Relaxed structures: MnNi2As

In MnNi2As, every As atom was replaced by P, Sb or Bi. Each began in the structure of MnNi2As, and the atoms and the lattice relaxed within its symmetry.

MnNi2As (P4/mmm), spin-polarized, unstable to distortion according to a learned potential, relaxed in r2SCAN (VASP):
{"group": "P4/mmm", "cell": {"a": 3.681, "c": 7.205}, "sites": [["As", "1c", 0.5, 0.5, 0], ["As", "1d", 0.5, 0.5, 0.5], ["Mn", "1a", 0, 0, 0], ["Mn", "1b", 0, 0, 0.5], ["Ni", "4i", 0, 0.5, 0.2491]]}

MnNi2P (P4/mmm), spin-polarized, unstable to distortion according to a learned potential, relaxed in PBEsol (VASP) (doubtful: it relaxed to a cell whose proportions differ from the given one's by over 8%):
{"group": "P4/mmm", "cell": {"a": 3.446, "c": 3.586}, "sites": [["Mn", "1a", 0, 0, 0], ["Ni", "2e", 0, 0.5, 0.5], ["P", "1c", 0.5, 0.5, 0]]}

MnNi2Sb (P4/mmm), spin-polarized, relaxed in PBEsol (VASP) (doubtful: it relaxed to a cell whose proportions differ from the given one's by over 8%):
{"group": "P4/mmm", "cell": {"a": 3.77, "c": 3.691}, "sites": [["Mn", "1a", 0, 0, 0], ["Ni", "2e", 0, 0.5, 0.5], ["Sb", "1c", 0.5, 0.5, 0]]}

MnNi2Bi (P4/mmm), spin-polarized, relaxed in PBEsol (VASP) (doubtful: it relaxed to a cell whose proportions differ from the given one's by over 8%):
{"group": "P4/mmm", "cell": {"a": 3.904, "c": 3.727}, "sites": [["Bi", "1c", 0.5, 0.5, 0], ["Mn", "1a", 0, 0, 0], ["Ni", "2e", 0, 0.5, 0.5]]}

MnNi2Sb (P4/mmm), held on the lattice of MnNi2As, spin-polarized, relaxed in r2SCAN (VASP):
{"group": "P4/mmm", "cell": {"a": 3.681, "c": 3.602}, "sites": [["Mn", "1a", 0, 0, 0], ["Ni", "2e", 0, 0.5, 0.5], ["Sb", "1c", 0.5, 0.5, 0]]}

MnNi2Sb (P4/mmm), held on the lattice of MnNi2As, spin-polarized, relaxed in PBEsol (VASP) (doubtful: it relaxed to a cell whose proportions differ from the given one's by over 8%):
{"group": "P4/mmm", "cell": {"a": 3.571, "c": 3.638}, "sites": [["Mn", "1a", 0, 0, 0], ["Ni", "2e", 0, 0.5, 0.5], ["Sb", "1c", 0.5, 0.5, 0]]}
